Crystal record: Cs2CaSnO4 (P2/m)

This crystal was derived from K2CaSnO4 (P2/m) by replacing K by Cs.

The geometry is from r2SCAN (VASP, 520 eV cutoff) under symmetry constraints. Single-point runs followed with the hybrid HSE06 (VASP). Values from PBEsol (VASP) follow a separate relaxation.

Computing times, on virtual CPUs of a shared Intel Xeon server
Method | k-points | One run
r2SCAN (VASP) | 7×12×7 | not given
r2SCAN (GPAW) | 7×12×7 | 11 min on 8 CPUs
PBEsol (VASP) | 7×12×7 | not given
r2SCAN+D3(BJ) (VASP) | 7×12×7 | not given
TM (VASP) | 7×12×7 | not given
DD-RSH-CAM (VASP) | 4×7×4 | not given
HSE06 (VASP) | 4×7×4 | not given
One run is the wall time to compute the 8-atom cell from scratch, at fixed geometry with those k-points, plus any analysis of its bands, orbitals and charges, which differs between methods. One run of DD-RSH-CAM (VASP) leaves out the run for its permittivity.

data_Cs2CaSnO4
_symmetry_space_group_name_H-M 'P2/m'
_symmetry_Int_Tables_number 10
_cell_length_a 6.049
_cell_length_b 3.455
_cell_length_c 7.063
_cell_angle_alpha 90
_cell_angle_beta 107.23
_cell_angle_gamma 90
loop_
_atom_site_label
_atom_site_fract_x
_atom_site_fract_y
_atom_site_fract_z
O1 0.2607 0 0.6571
O2 0.3014 0.5 0.3332
Cs1 0 0 0
Cs2 0.5 0.5 0
Ca1 0 0.5 0.5
Sn1 0.5 0 0.5

Ca has 6 O at 2.38 to 2.45 Å; Sn has 6 O at 2.07 to 2.23 Å.

Band gap (eV): r2SCAN gives 2.58, HSE06 gives 3.54, PBEsol gives 1.98
Formation energy (eV/atom): r2SCAN gives −2.008, PBEsol gives −1.908
Volume per atom (Å³): r2SCAN gives 17.62, PBEsol gives 17.23
Harmonic-mean electron mass (m_e): r2SCAN gives 0.340, PBEsol gives 0.313
Harmonic-mean hole mass (m_e): r2SCAN gives 1.26, PBEsol gives 1.16

In r2SCAN the gap is indirect; the valence edge is mainly O p. The hybrid DD-RSH-CAM in the program VASP disagrees on the band gap, giving 4.77 eV.

At 0 K, the machine-learned potential SevenNet-l3i5 finds no imaginary vibration in a supercell of 32 atoms.